Relaxed structures: ScIn3O6

In ScIn3O6, every In atom was replaced by Al, Ga or Y. Each began in the structure of ScIn3O6, and the atoms and the lattice relaxed within its symmetry.

ScIn3O6 (P-3m1), unstable to distortion according to a learned potential, relaxed in PBEsol (Quantum ESPRESSO):
{"group": "P-3m1", "cell": {"a": 3.494, "c": 12.332}, "sites": [["In", "1a", 0, 0, 0], ["In", "2d", "1/3", "2/3", 0.2542], ["O", "2c", 0, 0, 0.258], ["O", "2d", "1/3", "2/3", 0.0793], ["O", "2d", "1/3", "2/3", 0.4275], ["Sc", "1b", 0, 0, 0.5]]}

ScAl3O6 (P-3m1), relaxed in PBEsol (Quantum ESPRESSO):
{"group": "P-3m1", "cell": {"a": 3.116, "c": 11.576}, "sites": [["Al", "1a", 0, 0, 0], ["Al", "2d", "1/3", "2/3", 0.2443], ["O", "2c", 0, 0, 0.2447], ["O", "2d", "1/3", "2/3", 0.0789], ["O", "2d", "1/3", "2/3", 0.4086], ["Sc", "1b", 0, 0, 0.5]]}

ScGa3O6 (P-3m1), relaxed in PBEsol (Quantum ESPRESSO):
{"group": "P-3m1", "cell": {"a": 3.218, "c": 11.844}, "sites": [["Ga", "1a", 0, 0, 0], ["Ga", "2d", "1/3", "2/3", 0.2475], ["O", "2c", 0, 0, 0.2485], ["O", "2d", "1/3", "2/3", 0.079], ["O", "2d", "1/3", "2/3", 0.4146], ["Sc", "1b", 0, 0, 0.5]]}

ScY3O6 (P-3m1), unstable to distortion according to a learned potential, relaxed in PBEsol (Quantum ESPRESSO):
{"group": "P-3m1", "cell": {"a": 3.627, "c": 12.62}, "sites": [["O", "2c", 0, 0, 0.2564], ["O", "2d", "1/3", "2/3", 0.0788], ["O", "2d", "1/3", "2/3", 0.4319], ["Sc", "1b", 0, 0, 0.5], ["Y", "1a", 0, 0, 0], ["Y", "2d", "1/3", "2/3", 0.2558]]}

ScGa3O6 (P-3m1), held on the lattice of ScIn3O6, relaxed in PBEsol (Quantum ESPRESSO):
{"group": "P-3m1", "cell": {"a": 3.494, "c": 12.333}, "sites": [["Ga", "1a", 0, 0, 0], ["Ga", "2d", "1/3", "2/3", 0.251], ["O", "2c", 0, 0, 0.2533], ["O", "2d", "1/3", "2/3", 0.0798], ["O", "2d", "1/3", "2/3", 0.418], ["Sc", "1b", 0, 0, 0.5]]}
